Relaxed structures: GeFe2O4

A uniaxial stress strained GeFe2O4 along [111]. Positive strain is tensile. The atoms and the rest of the lattice relaxed, so that the only stress is the imposed one.

GeFe2O4 (Fd-3m), spin-polarized, relaxed in PBE (VASP):
{"group": "Fd-3m", "origin": 2, "cell": {"a": 8.453}, "sites": [["Fe", "16d", 0, 0, 0.5], ["Ge", "8a", 0.125, 0.125, 0.125], ["O", "32e", 0.0018, 0.0018, 0.2482]]}

GeFe2O4 (Fd-3m), -1.6% uniaxial strain along [111], spin-polarized, relaxed in PBE (VASP):
{"group": "R-3m", "cell": {"a": 6.015, "c": 14.406}, "sites": [["Fe", "3b", 0, 0, 0.5], ["Fe", "9e", 0, 0.5, 0], ["Ge", "6c", 0, 0, 0.1242], ["O", "6c", 0, 0, 0.2492], ["O", "18h", 0.0059, 0.503, 0.7506]]}

GeFe2O4 (Fd-3m), -0.8% uniaxial strain along [111], spin-polarized, relaxed in PBE (VASP):
{"group": "R-3m", "cell": {"a": 5.996, "c": 14.523}, "sites": [["Fe", "3b", 0, 0, 0.5], ["Fe", "9e", 0, 0.5, 0], ["Ge", "6c", 0, 0, 0.1246], ["O", "6c", 0, 0, 0.2487], ["O", "18h", 0.0055, 0.5027, 0.7506]]}

GeFe2O4 (Fd-3m), +0.8% uniaxial strain along [111], spin-polarized, relaxed in PBE (VASP):
{"group": "R-3m", "cell": {"a": 5.958, "c": 14.758}, "sites": [["Fe", "3a", 0, 0, 0], ["Fe", "9d", 0, 0.5, 0.5], ["Ge", "6c", 0, 0, 0.3747], ["O", "6c", 0, 0, 0.2524], ["O", "18h", 0.0044, 0.5022, 0.2506]]}

GeFe2O4 (Fd-3m), +1.6% uniaxial strain along [111], spin-polarized, relaxed in PBE (VASP):
{"group": "R-3m", "cell": {"a": 5.94, "c": 14.875}, "sites": [["Fe", "3a", 0, 0, 0], ["Fe", "9d", 0, 0.5, 0.5], ["Ge", "6c", 0, 0, 0.3743], ["O", "6c", 0, 0, 0.253], ["O", "18h", 0.0039, 0.5019, 0.2507]]}

GeFe2O4 (Fd-3m), +1.6% uniaxial strain along [111], other dimensions held, spin-polarized, relaxed in PBE (VASP):
{"group": "R-3m", "cell": {"a": 5.977, "c": 14.875}, "sites": [["Fe", "3a", 0, 0, 0], ["Fe", "9d", 0, 0.5, 0.5], ["Ge", "6c", 0, 0, 0.3745], ["O", "6c", 0, 0, 0.2528], ["O", "18h", 0.0044, 0.5022, 0.2507]]}
